Monoclinic Cd2Hg2ZnSe2S3 from first principles

Cd2Hg2ZnSe2S3 was derived from Cd2Hg2ZnS5 (Cm; itself made from CdS by substitution) by replacing 40% of the S by Se in an ordered pattern.

We optimised the atoms and lattice with plane-wave HSE06 in VASP, keeping the symmetry. For comparison we relaxed it with r2SCAN (VASP) and the machine-learned potential MACE-MPA-0.

Computing times, on virtual CPUs of a shared Intel Xeon server
Method | k-points | One run
HSE06 (VASP) | 3×3×3 | 8 min on 16 CPUs
r2SCAN (VASP) | 6×6×6 | 3.8 min on 16 CPUs
TM (VASP) | 6×6×6 | 6 min on 8 CPUs
MACE-MPA-0 | n/a | under 1 s on 1 CPU
One run is the wall time to compute the 10-atom cell from scratch, at fixed geometry with those k-points, plus any analysis of its bands, orbitals and charges, which differs between methods. Semilocal runs correct the energies, forces and stresses of HSE06 (VASP) for a coarse k-mesh, and a single run's time leaves them out.

Spin-orbit coupling is left out of the properties listed below, though the crystal holds Hg. The formation energy's elemental references include the S8 molecule. The HSE06 k-mesh is coarse, which can put its gap about 0.1 eV off.

data_Cd2Hg2ZnSe2S3
_symmetry_space_group_name_H-M 'Cm'
_symmetry_Int_Tables_number 8
_cell_length_a 13.856
_cell_length_b 4.164
_cell_length_c 10.271
_cell_angle_alpha 90
_cell_angle_beta 119.42
_cell_angle_gamma 90
loop_
_atom_site_label
_atom_site_fract_x
_atom_site_fract_y
_atom_site_fract_z
Se1 0.8041 0 0.4521
S1 0.3873 0 0.8494
S2 0.0029 0 0.2546
S3 0.615 0 0.6667
Se2 0.1895 0 0.0237
Zn1 0.2002 0 0.7898
Cd1 0.9884 0 0.9976
Cd2 0.5982 0 0.4069
Hg1 0.7991 0 0.1908
Hg2 0.4152 0 0.6185

Property | HSE06 | r2SCAN | MACE-MPA-0
Band gap (eV) | 1.09 | 0.53 | n/a
Formation energy (eV/atom) | −0.574 | −0.572 | −0.469
Volume per atom (Å³) | 25.81 | 25.68 | 26.68
Bulk modulus (GPa) | n/a | n/a | 47
Harmonic-mean electron mass (m_e) | n/a | 0.076 | n/a

In HSE06 the gap is direct. PBEsol in the program VASP disagrees on the band gap, giving 0.10 eV. Local-orbital PBEsol+D3 in the program SIESTA disagrees on the band gap, giving 0.22 eV.

At 0 K, MACE-MPA-0 finds no imaginary vibration in a supercell of 80 atoms.